Tetragonal Pb2ZrGeO6 from first principles

Pb2ZrGeO6 was modelled from Mg2ZrTiO6 (Pmm2; itself made from PbTiO3 by substitution) by replacing Ti by Ge, then replacing Mg by Pb, then rearranging the Ge and Zr atoms into a pattern of space group Amm2.

The geometry is from PBE+D3(BJ) (GPAW, 800 eV cutoff) under symmetry constraints. Single-point runs followed with the hybrid HSEsol (VASP).

Computing times, on virtual CPUs of a shared server
Method | k-points | One run
PBE+D3(BJ) (GPAW) | 4×4×3 | 7.4 min on 8 CPUs
LAK (VASP) | 4×4×3 | not given
HSEsol (VASP) | 2×2×2 | not given
One run is the wall time to compute the 20-atom cell from scratch, at fixed geometry with those k-points, plus any analysis of its bands, orbitals and charges, which differs between methods.

Spin-orbit coupling is left out of the properties listed below, though the crystal holds Pb.

Method | Band gap (eV) | Formation energy (eV/atom) | Volume per atom (Å³) | Harmonic-mean electron mass (m_e)
PBE+D3(BJ) | 2.56 | −2.015 | 12.80 | 0.287
HSEsol | 3.57 | n/a | n/a | n/a

In PBE+D3(BJ) the valence edge is mainly O p and Pb s; the conduction edge is mainly Pb p.

At 0 K, the machine-learned potential SevenNet-0+D3(BJ) finds it unstable, with imaginary vibration at the zone centre (down to 70i cm⁻¹).

The crystal is tetragonal (I4mm). Its 20-atom cell in extended XYZ format, in Å:
20
Lattice="-3.9979 0 -4.0046 3.9979 0 -4.0046 0 -7.9957 0" pbc="T T T"
O -1.999 -2.08 -2.079
O 1.999 -1.918 -2.079
O -0.081 0 -6.084
O 0.081 0 -2.079
O -1.999 0 -4.214
O 1.999 0 -4.052
O -1.999 -5.916 -2.079
O 1.999 -6.078 -2.079
O 0.081 -3.998 -6.084
O -0.081 -3.998 -2.079
O -1.999 -3.998 -4.052
O 1.999 -3.998 -4.214
Pb 0 -1.999 -4.314
Pb 0 -1.999 -0.309
Pb 0 -5.997 -4.314
Pb 0 -5.997 -0.309
Ge -1.999 -3.998 -2.163
Ge 1.999 0 -2.163
Zr 1.999 -3.998 -2.182
Zr -1.999 0 -2.182